Crystal record: SnGe6Si3 (Cm)

The starting structure is that of Ge (Fd-3m), with 3/10 of the Ge replaced by Si and 1/10 of the Ge replaced by Sn in one ordered arrangement.

We optimised the atoms and lattice with plane-wave PBEsol in our DFT code, keeping the symmetry. We then ran the hybrid HSE06@PBE (GPAW) on the result. For comparison we relaxed it with the machine-learned potential MACE-MPA-0.

Computing times, on virtual CPUs of a shared Intel Xeon (Granite Rapids) server
Method | k-points | One run
PBEsol (our DFT code) | 7×7×7 | 5.8 min on 2 CPUs
r2SCAN+rVV10 (our DFT code) | 7×7×7 | 3.4 min on 2 CPUs
HSE06@PBE (GPAW) | 4×4×4 | not given
MACE-MPA-0 | n/a | under 1 s on 1 CPU
One run is the wall time to compute the 10-atom cell from scratch, at fixed geometry with those k-points, plus any analysis of its bands, orbitals and charges, which differs between methods.

The HSE06@PBE k-mesh misses a band edge, which was reached by a step of 0.14 eV along the PBEsol bands.

Property | PBEsol | HSE06@PBE | MACE-MPA-0
Band gap (eV) | 0.10 | 0.69 | n/a
Formation energy (eV/atom) | 0.037 | n/a | 0.035
Volume per atom (Å³) | 22.89 | n/a | 23.35
Bulk modulus (GPa) | n/a | n/a | 71

At 0 K, MACE-MPA-0 finds no imaginary vibration in a supercell of 80 atoms. In PBEsol it is unstable against its elements.

data_SnGe6Si3
_symmetry_space_group_name_H-M 'Cm'
_symmetry_Int_Tables_number 8
_cell_length_a 13.311
_cell_length_b 4.013
_cell_length_c 9.85
_cell_angle_alpha 90
_cell_angle_beta 119.51
_cell_angle_gamma 90
loop_
_atom_site_label
_atom_site_fract_x
_atom_site_fract_y
_atom_site_fract_z
Si1 0.3939 0 0.5916
Si2 0.8002 0 0.456
Si3 0.2046 0 0.0693
Ge1 0.0051 0 0.0004
Ge2 0.4103 0 0.846
Ge3 0.5863 0 0.632
Ge4 0.6003 0 0.3934
Ge5 0.9981 0 0.2455
Ge6 0.8011 0 0.2112
Sn1 0.2001 0 0.8046